Relaxed structures: HfZr

Biaxial strain was applied to HfZr in the (0001) plane. Positive strain is tensile. The atoms and the rest of the lattice relaxed, so that the only stress is the imposed one.

HfZr (P-6m2), +1% biaxial strain in the (0001) plane, relaxed in PBE (ABINIT):
{"group": "P-6m2", "cell": {"a": 3.248, "c": 5.087}, "sites": [["Hf", "1d", "1/3", "2/3", 0.5], ["Zr", "1a", 0, 0, 0]]}

HfZr (P-6m2), +2% biaxial strain in the (0001) plane, relaxed in PBE (ABINIT):
{"group": "P-6m2", "cell": {"a": 3.28, "c": 5.052}, "sites": [["Hf", "1d", "1/3", "2/3", 0.5], ["Zr", "1a", 0, 0, 0]]}

HfZr (P-6m2), +3% biaxial strain in the (0001) plane, relaxed in PBE (ABINIT):
{"group": "P-6m2", "cell": {"a": 3.313, "c": 5.017}, "sites": [["Hf", "1d", "1/3", "2/3", 0.5], ["Zr", "1a", 0, 0, 0]]}

HfZr (P-6m2), +3% biaxial strain in the (0001) plane, other dimensions held, relaxed in PBE (ABINIT):
{"group": "P-6m2", "cell": {"a": 3.313, "c": 5.124}, "sites": [["Hf", "1d", "1/3", "2/3", 0.5], ["Zr", "1a", 0, 0, 0]]}
